Relaxed structures: FeIr6Cu

A uniaxial stress strained FeIr6Cu along [110]. Positive strain is tensile. The atoms and the rest of the lattice relaxed, so that the only stress is the imposed one.

FeIr6Cu (P4/mmm), spin-polarized, relaxed in r2SCAN (our DFT code):
{"group": "P4/mmm", "cell": {"a": 3.811, "c": 7.588}, "sites": [["Cu", "1b", 0, 0, 0.5], ["Fe", "1a", 0, 0, 0], ["Ir", "1c", 0.5, 0.5, 0], ["Ir", "1d", 0.5, 0.5, 0.5], ["Ir", "4i", 0, 0.5, 0.2481]]}

FeIr6Cu (P4/mmm), spin-polarized, relaxed in rVV10 (our DFT code):
{"group": "P4/mmm", "cell": {"a": 3.86, "c": 7.703}, "sites": [["Cu", "1b", 0, 0, 0.5], ["Fe", "1a", 0, 0, 0], ["Ir", "1c", 0.5, 0.5, 0], ["Ir", "1d", 0.5, 0.5, 0.5], ["Ir", "4i", 0, 0.5, 0.2458]]}

FeIr6Cu (P4/mmm), spin-polarized, relaxed in SOGGA (VASP) (doubtful):
{"group": "P4/mmm", "cell": {"a": 3.763, "c": 7.527}, "sites": [["Cu", "1b", 0, 0, 0.5], ["Fe", "1a", 0, 0, 0], ["Ir", "1c", 0.5, 0.5, 0], ["Ir", "1d", 0.5, 0.5, 0.5], ["Ir", "4i", 0, 0.5, 0.2453]]}

FeIr6Cu (P4/mmm), -1.2% uniaxial strain along [110], spin-polarized, relaxed in r2SCAN (our DFT code):
{"group": "Cmmm", "cell": {"a": 5.325, "b": 5.392, "c": 7.64}, "sites": [["Cu", "2d", 0, 0, 0.5], ["Fe", "2a", 0, 0, 0], ["Ir", "2b", 0, 0.5, 0], ["Ir", "2c", 0, 0.5, 0.5], ["Ir", "8m", 0.25, 0.25, 0.248]]}

FeIr6Cu (P4/mmm), -1.2% uniaxial strain along [110], spin-polarized, relaxed in PBEsol (Quantum ESPRESSO):
{"group": "Cmmm", "cell": {"a": 5.281, "b": 5.347, "c": 7.597}, "sites": [["Cu", "2d", 0, 0, 0.5], ["Fe", "2a", 0, 0, 0], ["Ir", "2b", 0, 0.5, 0], ["Ir", "2c", 0, 0.5, 0.5], ["Ir", "8m", 0.25, 0.25, 0.2459]]}

FeIr6Cu (P4/mmm), -1.2% uniaxial strain along [110], spin-polarized, relaxed in rVV10 (our DFT code):
{"group": "Cmmm", "cell": {"a": 5.393, "b": 5.461, "c": 7.75}, "sites": [["Cu", "2d", 0, 0, 0.5], ["Fe", "2a", 0, 0, 0], ["Ir", "2b", 0, 0.5, 0], ["Ir", "2c", 0, 0.5, 0.5], ["Ir", "8m", 0.25, 0.25, 0.2457]]}

FeIr6Cu (P4/mmm), -1.2% uniaxial strain along [110], spin-polarized, relaxed in SOGGA (VASP) (doubtful):
{"group": "Cmmm", "cell": {"a": 5.259, "b": 5.316, "c": 7.54}, "sites": [["Cu", "2d", 0, 0, 0.5], ["Fe", "2a", 0, 0, 0], ["Ir", "2b", 0, 0.5, 0], ["Ir", "2c", 0, 0.5, 0.5], ["Ir", "8m", 0.25, 0.25, 0.2437]]}

FeIr6Cu (P4/mmm), -2.4% uniaxial strain along [110], spin-polarized, relaxed in r2SCAN (our DFT code):
{"group": "Cmmm", "cell": {"a": 5.261, "b": 5.391, "c": 7.695}, "sites": [["Cu", "2d", 0, 0, 0.5], ["Fe", "2a", 0, 0, 0], ["Ir", "2b", 0, 0.5, 0], ["Ir", "2c", 0, 0.5, 0.5], ["Ir", "8m", 0.25, 0.25, 0.248]]}

FeIr6Cu (P4/mmm), -2.4% uniaxial strain along [110], spin-polarized, relaxed in PBEsol (Quantum ESPRESSO):
{"group": "Cmmm", "cell": {"a": 5.216, "b": 5.347, "c": 7.648}, "sites": [["Cu", "2d", 0, 0, 0.5], ["Fe", "2a", 0, 0, 0], ["Ir", "2b", 0, 0.5, 0], ["Ir", "2c", 0, 0.5, 0.5], ["Ir", "8m", 0.25, 0.25, 0.2458]]}

FeIr6Cu (P4/mmm), -2.4% uniaxial strain along [110], spin-polarized, relaxed in rVV10 (our DFT code):
{"group": "Cmmm", "cell": {"a": 5.328, "b": 5.461, "c": 7.802}, "sites": [["Cu", "2d", 0, 0, 0.5], ["Fe", "2a", 0, 0, 0], ["Ir", "2b", 0, 0.5, 0], ["Ir", "2c", 0, 0.5, 0.5], ["Ir", "8m", 0.25, 0.25, 0.2457]]}

FeIr6Cu (P4/mmm), -2.4% uniaxial strain along [110], spin-polarized, relaxed in SOGGA (VASP) (doubtful):
{"group": "Cmmm", "cell": {"a": 5.195, "b": 5.322, "c": 7.581}, "sites": [["Cu", "2d", 0, 0, 0.5], ["Fe", "2a", 0, 0, 0], ["Ir", "2b", 0, 0.5, 0], ["Ir", "2c", 0, 0.5, 0.5], ["Ir", "8m", 0.25, 0.25, 0.2436]]}

FeIr6Cu (P4/mmm), -3.6% uniaxial strain along [110], spin-polarized, relaxed in r2SCAN (our DFT code):
{"group": "Cmmm", "cell": {"a": 5.196, "b": 5.391, "c": 7.752}, "sites": [["Cu", "2d", 0, 0, 0.5], ["Fe", "2a", 0, 0, 0], ["Ir", "2b", 0, 0.5, 0], ["Ir", "2c", 0, 0.5, 0.5], ["Ir", "8m", 0.25, 0.25, 0.2479]]}

FeIr6Cu (P4/mmm), -3.6% uniaxial strain along [110], spin-polarized, relaxed in PBEsol (Quantum ESPRESSO):
{"group": "Cmmm", "cell": {"a": 5.152, "b": 5.347, "c": 7.7}, "sites": [["Cu", "2d", 0, 0, 0.5], ["Fe", "2a", 0, 0, 0], ["Ir", "2b", 0, 0.5, 0], ["Ir", "2c", 0, 0.5, 0.5], ["Ir", "8m", 0.25, 0.25, 0.2459]]}

FeIr6Cu (P4/mmm), -3.6% uniaxial strain along [110], spin-polarized, relaxed in rVV10 (our DFT code):
{"group": "Cmmm", "cell": {"a": 5.262, "b": 5.46, "c": 7.857}, "sites": [["Cu", "2d", 0, 0, 0.5], ["Fe", "2a", 0, 0, 0], ["Ir", "2b", 0, 0.5, 0], ["Ir", "2c", 0, 0.5, 0.5], ["Ir", "8m", 0.25, 0.25, 0.2458]]}

FeIr6Cu (P4/mmm), -3.6% uniaxial strain along [110], spin-polarized, relaxed in SOGGA (VASP) (doubtful):
{"group": "Cmmm", "cell": {"a": 5.131, "b": 5.326, "c": 7.623}, "sites": [["Cu", "2d", 0, 0, 0.5], ["Fe", "2a", 0, 0, 0], ["Ir", "2b", 0, 0.5, 0], ["Ir", "2c", 0, 0.5, 0.5], ["Ir", "8m", 0.25, 0.25, 0.2434]]}
